Magnetic moments of Sr2MnSn2O7 (P-421m)

The starting structure is that of Ba2ZnGe2O7 (P-421m), with Zn replaced by Mn, Ge replaced by Sn, and Ba replaced by Sr.

Method
VASP relaxed the atoms and the lattice in PBE+U, with PBE PAW potentials (O, Mn_pv, Sr_sv, Sn_d), a 520 eV cutoff, Gaussian smearing of 0.05 eV, U = 3.9 eV on Mn d and 3×3×4 k-points along the computed cell's own vectors. r2SCAN was run once at that geometry, with no U, from the same starting spins. The spins are collinear and spin–orbit coupling is left out, so no moment has an orbital part. An atom's moment is the part within a sphere round it, so the atoms' moments needn't add up to the cell's. In a test, such moments on V to Ni lay typically 0.2 to 0.4 μB from measured ordered moments. In a test, a search of spin orders like the one below ended with antiparallel spins for three in four known antiferromagnets, and with parallel ones for seven in eight ferromagnets.

Computing times, on virtual CPUs of a shared Intel Xeon server
Method | k-points | Work | Runs | Total CPU time
PBE+U (VASP) | 3×3×4 | 1 cell of 24 atoms, relaxed | 4 | 2.2 h
r2SCAN (VASP) | 3×3×4 | 1 cell of 24 atoms, fixed geometry | 1 | 60 min
A total includes any relaxation, mostly from another method's geometry, and further runs for band edges, spin states, other properties or references, whose cells and meshes can differ.

A machine-learned potential finds that the relaxed structure, once disturbed, distorts and gains about 42 meV per atom or more. The PBE+U formation energy is against the pure elements, each relaxed by the same method but with no U on Mn. It includes the fitted corrections of Wang et al. (2021) that the Materials Project uses: −0.687 eV for each O and −1.668 eV for each Mn. In a test on known compounds, such values lay typically 0.05 eV per atom from measured enthalpies, and over 0.18 in one case of ten. It doesn't show whether the crystal is stable against other compounds.

Structure
The crystal is tetragonal (P-421m). Its 24-atom cell in fractional coordinates:
a, b, c = 8.63, 8.63, 5.701 Å; α, β, γ = 90°, 90°, 90°
O 0.5 0 0.2018
O 0 0.5 0.7982
O 0.1361 0.6361 0.3025
O 0.3639 0.1361 0.6975
O 0.8639 0.3639 0.3025
O 0.6361 0.8639 0.6975
O 0.3364 0.5949 0.783
O 0.1636 0.0949 0.217
O 0.6636 0.4051 0.783
O 0.8364 0.9051 0.217
O 0.5949 0.6636 0.217
O 0.9051 0.1636 0.783
O 0.4051 0.3364 0.217
O 0.0949 0.8364 0.783
Mn 0.5 0.5 0
Mn 0 0 0
Sr 0.3361 0.8361 0.516
Sr 0.1639 0.3361 0.484
Sr 0.6639 0.1639 0.516
Sr 0.8361 0.6639 0.484
Sn 0.1473 0.6473 0.9609
Sn 0.3527 0.1473 0.0391
Sn 0.8527 0.3527 0.9609
Sn 0.6473 0.8527 0.0391

Spin moments in μB, in the same order of atoms:
PBE+U: 0.00 0.00 0.00 0.00 0.00 0.00 0.02 −0.02 0.02 −0.02 0.02 −0.02 0.02 −0.02 4.56 −4.56 0.00 0.00 0.00 0.00 0.00 0.00 0.00 0.00
r2SCAN: 0.00 0.00 0.00 0.00 0.00 0.00 0.04 −0.04 0.04 −0.04 0.04 −0.04 0.04 −0.04 4.44 −4.44 0.00 0.00 0.00 0.00 0.00 0.00 0.00 0.00

Results
Net spin moment of the 24-atom cell: PBE+U gives 0.00 μB, r2SCAN gives 0.00 μB
Formation energy: PBE+U gives −2.375 eV/atom
Volume: PBE+U gives 17.69 Å³ per atom

In PBE+U the state given has antiparallel spins that cancel, and a gap at the computed k-points. Its spins started with sizes of 5 μB on Mn. The crystal was first relaxed from a start with parallel spins, and one other pattern of signs was then tried at that geometry. That lay 2 meV per atom of Mn below the first state, so it was relaxed in its turn and is the one given. The first had parallel spins, with a net moment of 10.00 μB for this cell. So small a difference leaves the true order open. The relaxation kept the symmetry of the atoms and their starting spins. Any distortions of under 0.02 Å were then averaged out.